Computed properties of LaNi3PtGa6 (Amm2)

This crystal was modelled from LaPt4Ga6 (P-6m2) by replacing 75% of the Pt by Ni in an ordered pattern.

Method
r2SCAN: meta-GGA DFT, gave the structure
HSE06: hybrid DFT, relaxed for itself
SevenNet-0: machine-learned potential, relaxed for itself

Computing times, on virtual CPUs of a shared AMD EPYC server
Method | k-points | One run
r2SCAN | 5×5×8 | 2.3 min on 1 CPU
HSE06 | 5×5×8 | 1.8 min on 8 CPUs
SevenNet-0 | n/a | under 1 s on 1 CPU
One run is the wall time to compute the 11-atom cell from scratch, at fixed geometry with those k-points, plus any analysis of its bands, orbitals and charges, which differs between methods.

r2SCAN: This metal's shear constants change too much with the k-mesh or smearing to give. The properties listed below are for a state with no moment on Ni. HSE06 tends to make a metal's bands too wide and its moments too large, so a GGA is often nearer to measurement. The density of states is a broadened average over interpolated bands, and can be 20% or more from the value at the Fermi level itself.

Structure
The crystal is orthorhombic (Amm2). Its primitive cell in POSCAR format:
LaNi3PtGa6
1.0
7.0515 0 0
-3.5258 6.092 0
0 0 3.9827
Ga La Ni Pt
6 1 3 1
Direct
0.5144 0.4534 0
0.9391 0.4534 0
0.5341 0.0682 0
0.2134 0.8076 0.5
0.5943 0.8076 0.5
0.2015 0.4031 0.5
0.0011 0.0023 0
0.3339 0.6679 0
0.7881 0.2084 0.5
0.4203 0.2084 0.5
0.7932 0.5863 0.5

Properties
Property | Method and value
Formation energy (eV/atom) | r2SCAN gives −0.572, HSE06 gives −0.630, SevenNet-0 gives −0.577
Volume per atom (Å³) | r2SCAN gives 15.55, HSE06 gives 15.62, SevenNet-0 gives 15.99
Bulk modulus (GPa) | r2SCAN gives 130, SevenNet-0 gives 115
Density of states within 0.4 eV of E_F (states/eV per atom) | r2SCAN gives 0.38, HSE06 gives 0.31

It has no band gap in r2SCAN, and the states at the Fermi level are mainly Ni d and Ga p. It has none in HSE06 either.

Stability
At 0 K, PBEsol in a DFT program finds no imaginary vibration at the zone centre.